Relaxed structures: La2Pt4InSn3

In La2Pt4InSn3, every Sn atom was replaced by Si, Cd or Pb. Each began in the structure of La2Pt4InSn3, and the atoms and the lattice relaxed within its symmetry.

La2Pt4InSn3 (P-4m2), unstable to distortion according to a learned potential, relaxed in PBEsol (VASP):
{"group": "P-4m2", "cell": {"a": 4.558, "c": 10.697}, "sites": [["In", "1c", 0.5, 0.5, 0.5], ["La", "2g", 0, 0.5, 0.2447], ["Pt", "1a", 0, 0, 0], ["Pt", "1b", 0.5, 0.5, 0], ["Pt", "2g", 0, 0.5, 0.6326], ["Sn", "1d", 0, 0, 0.5], ["Sn", "2g", 0, 0.5, 0.873]]}

La2Pt4InSn3 (P-4m2), unstable to distortion according to a learned potential, relaxed in MS2 (VASP):
{"group": "P-4m2", "cell": {"a": 4.559, "c": 10.683}, "sites": [["In", "1c", 0.5, 0.5, 0.5], ["La", "2g", 0, 0.5, 0.2454], ["Pt", "1a", 0, 0, 0], ["Pt", "1b", 0.5, 0.5, 0], ["Pt", "2g", 0, 0.5, 0.6326], ["Sn", "1d", 0, 0, 0.5], ["Sn", "2g", 0, 0.5, 0.8735]]}

La2Pt4InSi3 (P-4m2), relaxed in PBEsol (VASP):
{"group": "P-4m2", "cell": {"a": 4.302, "c": 10.214}, "sites": [["In", "1c", 0.5, 0.5, 0.5], ["La", "2g", 0, 0.5, 0.2455], ["Pt", "1a", 0, 0, 0], ["Pt", "1b", 0.5, 0.5, 0], ["Pt", "2g", 0, 0.5, 0.646], ["Si", "1d", 0, 0, 0.5], ["Si", "2g", 0, 0.5, 0.8784]]}

La2Pt4InCd3 (P-4m2), relaxed in PBEsol (VASP):
{"group": "P-4m2", "cell": {"a": 4.198, "c": 12.257}, "sites": [["Cd", "1d", 0, 0, 0.5], ["Cd", "2g", 0, 0.5, 0.8653], ["In", "1c", 0.5, 0.5, 0.5], ["La", "2g", 0, 0.5, 0.2546], ["Pt", "1a", 0, 0, 0], ["Pt", "1b", 0.5, 0.5, 0], ["Pt", "2g", 0, 0.5, 0.6498]]}

La2Pt4InPb3 (P-4m2), unstable to distortion according to a learned potential, relaxed in PBEsol (VASP):
{"group": "P-4m2", "cell": {"a": 4.675, "c": 10.745}, "sites": [["In", "1c", 0.5, 0.5, 0.5], ["La", "2g", 0, 0.5, 0.2373], ["Pb", "1d", 0, 0, 0.5], ["Pb", "2g", 0, 0.5, 0.8714], ["Pt", "1a", 0, 0, 0], ["Pt", "1b", 0.5, 0.5, 0], ["Pt", "2g", 0, 0.5, 0.6272]]}

La2Pt4InPb3 (P-4m2), unstable to distortion according to a learned potential, relaxed in MS2 (VASP):
{"group": "P-4m2", "cell": {"a": 4.66, "c": 10.746}, "sites": [["In", "1c", 0.5, 0.5, 0.5], ["La", "2g", 0, 0.5, 0.2404], ["Pb", "1d", 0, 0, 0.5], ["Pb", "2g", 0, 0.5, 0.872], ["Pt", "1a", 0, 0, 0], ["Pt", "1b", 0.5, 0.5, 0], ["Pt", "2g", 0, 0.5, 0.6281]]}

La2Pt4InPb3 (P-4m2), held on the lattice of La2Pt4InSn3, relaxed in r2SCAN (VASP):
{"group": "P-4m2", "cell": {"a": 4.599, "c": 10.757}, "sites": [["In", "1c", 0.5, 0.5, 0.5], ["La", "2g", 0, 0.5, 0.2433], ["Pb", "1d", 0, 0, 0.5], ["Pb", "2g", 0, 0.5, 0.8708], ["Pt", "1a", 0, 0, 0], ["Pt", "1b", 0.5, 0.5, 0], ["Pt", "2g", 0, 0.5, 0.6294]]}

La2Pt4InPb3 (P-4m2), held on the lattice of La2Pt4InSn3, relaxed in PBEsol (VASP):
{"group": "P-4m2", "cell": {"a": 4.558, "c": 10.697}, "sites": [["In", "1c", 0.5, 0.5, 0.5], ["La", "2g", 0, 0.5, 0.2437], ["Pb", "1d", 0, 0, 0.5], ["Pb", "2g", 0, 0.5, 0.8701], ["Pt", "1a", 0, 0, 0], ["Pt", "1b", 0.5, 0.5, 0], ["Pt", "2g", 0, 0.5, 0.6296]]}
